Relaxed structures: Fe3Au8

In Fe3Au8, the spins of the Fe atoms were started parallel, alternating in sign from one plane of Fe to the next, or absent. The atoms, the lattice and the sizes of the moments relaxed in each state.

Fe3Au8 (C2/m), spins ferromagnetic, relaxed in r2SCAN:
{"group": "C2/m", "cell": {"a": 9.137, "b": 3.995, "c": 10.165, "beta": 104.59}, "sites": [["Au", "4i", 0.0454, 0.5, 0.8172], ["Au", "4i", 0.1327, 0.5, 0.4562], ["Au", "4i", 0.1809, 0, 0.273], ["Au", "4i", 0.2279, 0.5, 0.0915], ["Fe", "2a", 0, 0, 0], ["Fe", "4i", 0.0877, 0, 0.6253]]}

Fe3Au8 (C2/m), spins ferromagnetic, relaxed in PBEsol:
{"group": "C2/m", "cell": {"a": 8.879, "b": 3.995, "c": 10.118, "beta": 105.25}, "sites": [["Au", "4i", 0.0469, 0.5, 0.8175], ["Au", "4i", 0.134, 0.5, 0.4552], ["Au", "4i", 0.1797, 0, 0.2729], ["Au", "4i", 0.2271, 0.5, 0.0916], ["Fe", "2a", 0, 0, 0], ["Fe", "4i", 0.0852, 0, 0.6218]]}

Fe3Au8 (C2/m), spins ferromagnetic, relaxed in r2SCAN+rVV10:
{"group": "C2/m", "cell": {"a": 9.071, "b": 3.985, "c": 10.102, "beta": 104.56}, "sites": [["Au", "4i", 0.0457, 0.5, 0.8172], ["Au", "4i", 0.133, 0.5, 0.4561], ["Au", "4i", 0.1804, 0, 0.2729], ["Au", "4i", 0.228, 0.5, 0.0916], ["Fe", "2a", 0, 0, 0], ["Fe", "4i", 0.088, 0, 0.6258]]}

Fe3Au8 (C2/m), spins alternating (010) planes, relaxed in r2SCAN:
{"group": "C2/m", "cell": {"a": 9.256, "b": 3.957, "c": 10.18, "beta": 104.39}, "sites": [["Au", "4i", 0.035, 0.5, 0.8192], ["Au", "4i", 0.1318, 0.5, 0.4554], ["Au", "4i", 0.1915, 0, 0.2737], ["Au", "4i", 0.2363, 0.5, 0.0925], ["Fe", "2a", 0, 0, 0], ["Fe", "4i", 0.0826, 0, 0.6262]]}

Fe3Au8 (C2/m), spins alternating (010) planes, relaxed in PBEsol:
{"group": "C2/m", "cell": {"a": 9.095, "b": 3.915, "c": 10.139, "beta": 105.42}, "sites": [["Au", "4i", 0.0415, 0.5, 0.8176], ["Au", "4i", 0.1328, 0.5, 0.455], ["Au", "4i", 0.1877, 0, 0.2732], ["Au", "4i", 0.2282, 0.5, 0.0907], ["Fe", "2a", 0, 0, 0], ["Fe", "4i", 0.0818, 0, 0.6222]]}

Fe3Au8 (C2/m), spins alternating (010) planes, relaxed in r2SCAN+rVV10:
{"group": "C2/m", "cell": {"a": 9.203, "b": 3.94, "c": 10.114, "beta": 104.36}, "sites": [["Au", "4i", 0.0361, 0.5, 0.8189], ["Au", "4i", 0.1321, 0.5, 0.4555], ["Au", "4i", 0.1904, 0, 0.2735], ["Au", "4i", 0.2351, 0.5, 0.0922], ["Fe", "2a", 0, 0, 0], ["Fe", "4i", 0.0833, 0, 0.6267]]}

Fe3Au8 (C2/m), no spin, relaxed in r2SCAN:
{"group": "C2/m", "cell": {"a": 8.796, "b": 4.061, "c": 10.114, "beta": 106.12}, "sites": [["Au", "4i", 0.0453, 0.5, 0.8161], ["Au", "4i", 0.1357, 0.5, 0.4547], ["Au", "4i", 0.1815, 0, 0.2706], ["Au", "4i", 0.228, 0.5, 0.0905], ["Fe", "2a", 0, 0, 0], ["Fe", "4i", 0.0702, 0, 0.6026]]}

Fe3Au8 (C2/m), no spin, relaxed in PBEsol:
{"group": "C2/m", "cell": {"a": 8.716, "b": 4.016, "c": 10.036, "beta": 106.05}, "sites": [["Au", "4i", 0.0441, 0.5, 0.8171], ["Au", "4i", 0.1352, 0.5, 0.4544], ["Au", "4i", 0.1834, 0, 0.272], ["Au", "4i", 0.23, 0.5, 0.0915], ["Fe", "2a", 0, 0, 0], ["Fe", "4i", 0.0735, 0, 0.6074]]}

Fe3Au8 (C2/m), no spin, relaxed in r2SCAN+rVV10:
{"group": "C2/m", "cell": {"a": 8.756, "b": 4.034, "c": 10.061, "beta": 106.13}, "sites": [["Au", "4i", 0.0453, 0.5, 0.8161], ["Au", "4i", 0.1356, 0.5, 0.4548], ["Au", "4i", 0.1818, 0, 0.271], ["Au", "4i", 0.2281, 0.5, 0.0908], ["Fe", "2a", 0, 0, 0], ["Fe", "4i", 0.0714, 0, 0.6045]]}
